Relaxed structures: Co2PtTe6

Films of Co2PtTe6 with (11-20) faces were cut to different thicknesses. Each has the bulk's composition, and bare surfaces. Indices refer to the conventional cell of the ordered crystal (P-31m). On the hexagonal axes of the simpler crystal in which Co and Pt aren't told apart, (11-20) is of the type {10-10}. The in-plane lattice was held at the bulk's, and all atoms relaxed.

Co2PtTe6 (P-31m), relaxed in PBEsol:
{"group": "P-31m", "cell": {"a": 6.683, "c": 5.246}, "sites": [["Co", "2c", "1/3", "2/3", 0], ["Pt", "1a", 0, 0, 0], ["Te", "6k", 0, 0.35, 0.2474]]}

The (11-20) surface of Co2PtTe6 (P-31m), 6.7 Å film, relaxed in r2SCAN:
18
Lattice="5.5857 0 0 0 11.6161 0 0 0 18.6809" pbc="T T F"
Te 0.974 3.674 6.497
Te 0.974 7.942 6.497
Te 1.461 0 6.881
Pt 5.584 5.808 7.698
Co 0.133 1.863 7.923
Co 0.133 9.753 7.923
Te 4.17 0 8.639
Te 4.214 3.76 8.634
Te 4.214 7.856 8.634
Te 1.372 2.048 10.047
Te 1.415 5.808 10.042
Te 1.372 9.568 10.047
Co 5.453 3.945 10.758
Co 5.453 7.671 10.758
Pt 0.002 0 10.982
Te 4.125 5.808 11.799
Te 4.612 2.134 12.184
Te 4.612 9.482 12.184

The (11-20) surface of Co2PtTe6 (P-31m), 6.7 Å film, relaxed in PBEsol:
18
Lattice="5.2461 0 0 0 11.5751 0 0 0 18.6809" pbc="T T F"
Te 1.117 3.645 6.672
Te 1.117 7.93 6.672
Te 1.102 0 6.841
Pt 0.055 5.788 7.808
Co 0.074 1.903 8.104
Co 0.074 9.672 8.104
Te 3.749 3.783 8.538
Te 3.749 7.793 8.538
Te 3.749 0 8.572
Te 1.497 2.005 10.143
Te 1.498 5.788 10.108
Te 1.497 9.57 10.143
Co 5.172 3.885 10.577
Co 5.172 7.69 10.577
Pt 5.191 0 10.873
Te 4.144 5.788 11.84
Te 4.129 2.142 12.009
Te 4.129 9.433 12.009

The (11-20) surface of Co2PtTe6 (P-31m), 10.0 Å film, relaxed in r2SCAN:
27
Lattice="5.5857 0 0 0 11.6161 0 0 0 22.0224" pbc="T T F"
Te 1.457 3.742 6.711
Te 1.457 7.874 6.711
Te 1.479 0 6.817
Co 0.238 1.916 7.834
Pt 0.219 5.808 7.761
Co 0.238 9.7 7.834
Te 4.286 0 8.524
Te 4.335 3.793 8.68
Te 4.335 7.823 8.68
Te 1.388 2.036 9.975
Te 1.388 9.581 9.975
Te 1.393 5.808 10.137
Pt 0 0 11.011
Co 0 3.88 11.011
Co 0 7.737 11.011
Te 4.193 5.808 11.885
Te 4.198 2.036 12.048
Te 4.198 9.581 12.048
Te 1.251 3.793 13.342
Te 1.251 7.823 13.342
Te 1.3 0 13.499
Co 5.348 1.916 14.188
Co 5.348 9.7 14.188
Pt 5.367 5.808 14.261
Te 4.107 0 15.206
Te 4.129 3.742 15.312
Te 4.129 7.874 15.312

The (11-20) surface of Co2PtTe6 (P-31m), 10.0 Å film, relaxed in PBEsol:
27
Lattice="5.2461 0 0 0 11.5751 0 0 0 22.0224" pbc="T T F"
Te 1.31 0 6.819
Te 1.364 3.708 6.76
Te 1.364 7.867 6.76
Pt 0.103 5.788 7.733
Co 0.105 1.909 7.835
Co 0.105 9.666 7.835
Te 3.892 0 8.562
Te 3.937 3.779 8.701
Te 3.937 7.796 8.701
Te 1.33 2.035 9.944
Te 1.33 9.541 9.944
Te 1.34 5.788 10.113
Pt 0 0 11.011
Co 0 3.868 11.011
Co 0 7.707 11.011
Te 3.907 5.788 11.909
Te 3.916 2.035 12.079
Te 3.916 9.541 12.079
Te 1.309 3.779 13.321
Te 1.309 7.796 13.321
Te 1.354 0 13.46
Co 5.141 1.909 14.188
Co 5.141 9.666 14.188
Pt 5.143 5.788 14.29
Te 3.936 0 15.204
Te 3.882 3.708 15.263
Te 3.882 7.867 15.263

The (11-20) surface of Co2PtTe6 (P-31m), 13.4 Å film, relaxed in r2SCAN:
36
Lattice="5.5857 0 0 0 11.6161 0 0 0 25.3639" pbc="T T F"
Te 1.292 3.742 6.657
Te 1.292 7.875 6.657
Te 1.281 0 6.765
Pt 0.12 5.808 7.768
Co 0.159 1.923 7.872
Co 0.159 9.693 7.872
Te 4.251 0 8.602
Te 4.291 3.791 8.767
Te 4.291 7.825 8.767
Te 1.419 2.04 9.932
Te 1.419 9.576 9.932
Te 1.39 5.808 10.068
Pt 0.056 0 11
Co 0.063 3.885 11.025
Co 0.063 7.731 11.025
Te 4.262 5.808 11.985
Te 4.268 2.025 12.128
Te 4.268 9.591 12.128
Te 1.318 3.783 13.236
Te 1.318 7.833 13.236
Te 1.324 0 13.379
Co 5.523 1.923 14.339
Co 5.523 9.693 14.339
Pt 5.53 5.808 14.364
Te 4.196 0 15.296
Te 4.166 3.768 15.432
Te 4.166 7.848 15.432
Te 1.295 2.017 16.597
Te 1.295 9.599 16.597
Te 1.335 5.808 16.762
Co 5.427 3.885 17.492
Co 5.427 7.731 17.492
Pt 5.466 0 17.596
Te 4.304 5.808 18.599
Te 4.293 2.066 18.706
Te 4.293 9.55 18.706

The (11-20) surface of Co2PtTe6 (P-31m), 13.4 Å film, relaxed in PBEsol:
36
Lattice="5.2461 0 0 0 11.5751 0 0 0 25.3639" pbc="T T F"
Te 1.275 3.706 6.726
Te 1.275 7.869 6.726
Te 1.241 0 6.82
Pt 0.075 5.788 7.755
Co 0.083 1.91 7.876
Co 0.083 9.666 7.876
Te 3.876 0 8.618
Te 3.931 3.781 8.772
Te 3.931 7.795 8.772
Te 1.351 2.041 9.937
Te 1.351 9.534 9.937
Te 1.336 5.788 10.091
Pt 0.029 0 11.01
Co 0.042 3.867 11.035
Co 0.042 7.708 11.035
Te 3.938 5.788 11.981
Te 3.94 2.028 12.14
Te 3.94 9.547 12.14
Te 1.306 3.759 13.223
Te 1.306 7.816 13.223
Te 1.308 0 13.383
Co 5.205 1.92 14.329
Co 5.205 9.655 14.329
Pt 5.217 5.788 14.354
Te 3.911 0 15.273
Te 3.895 3.746 15.427
Te 3.895 7.829 15.427
Te 1.315 2.007 16.591
Te 1.315 9.568 16.591
Te 1.37 5.788 16.746
Co 5.163 3.878 17.488
Co 5.163 7.697 17.488
Pt 5.171 0 17.609
Te 4.005 5.788 18.544
Te 3.971 2.082 18.638
Te 3.971 9.493 18.638
